Computed properties of MgPt2Ga (P63/mmc)

The starting structure is a calculated one from the Alexandria database (agm002286905).

Structure relaxed by r2SCAN in our DFT code. Relaxed separately: PBEsol (our DFT code) and the machine-learned potential PET-OMat-S.

Computing times, on virtual CPUs of a shared AMD EPYC server
Method | k-points | One run
r2SCAN (our DFT code) | 10×10×4 | 48 s on 1 CPU
r2SCAN (VASP) | 10×10×4 | not given
PBEsol (our DFT code) | 10×10×4 | 33 s on 1 CPU
mBEEF (VASP) | 10×10×4 | not given
r2SCAN+SOC (our DFT code) | 10×10×4 | 51 s on 2 CPUs
HISS (our DFT code) | 10×10×4 | 49 s on 8 CPUs
HSE06 (our DFT code) | 10×10×4 | 47 s on 8 CPUs
PET-OMat-S | n/a | under 1 s on 1 CPU
One run is the wall time to compute the 8-atom cell from scratch, at fixed geometry with those k-points, plus any analysis of its bands, orbitals and charges, which differs between methods.

The density of states is a broadened average over interpolated bands, and can be 20% or more from the value at the Fermi level itself.

The crystal is hexagonal (P63/mmc). Its primitive cell in extended XYZ format, in Å:
8
Lattice="4.2418 0 0 -2.1209 3.6735 0 0 0 8.5222" pbc="T T T"
Mg 0 2.449 2.131
Mg 2.121 1.224 6.392
Ga 0 0 0
Ga 0 0 4.261
Pt 0 2.449 5.003
Pt 2.121 1.224 3.519
Pt 2.121 1.224 0.742
Pt 0 2.449 7.78

Formation energy (eV/atom): r2SCAN gives −0.755, PBEsol gives −0.690, PET-OMat-S gives −0.699
Volume per atom (Å³): r2SCAN gives 16.60, PBEsol gives 16.44, PET-OMat-S gives 17.14
Bulk modulus (GPa): PBEsol gives 147, PET-OMat-S gives 126
Density of states at E_F (states/eV per atom): r2SCAN gives 0.32, PBEsol gives 0.35
Shear modulus (GPa): PBEsol gives 47, PET-OMat-S gives 38
Debye temperature from elasticity (K): PBEsol gives 257, PET-OMat-S gives 233
Highest phonon at Γ (cm⁻¹): PBEsol gives 266, PET-OMat-S gives 248

It has no band gap in r2SCAN. It has none in HISS or HSE06 either.

At 0 K, PBEsol finds no imaginary vibration at the zone centre.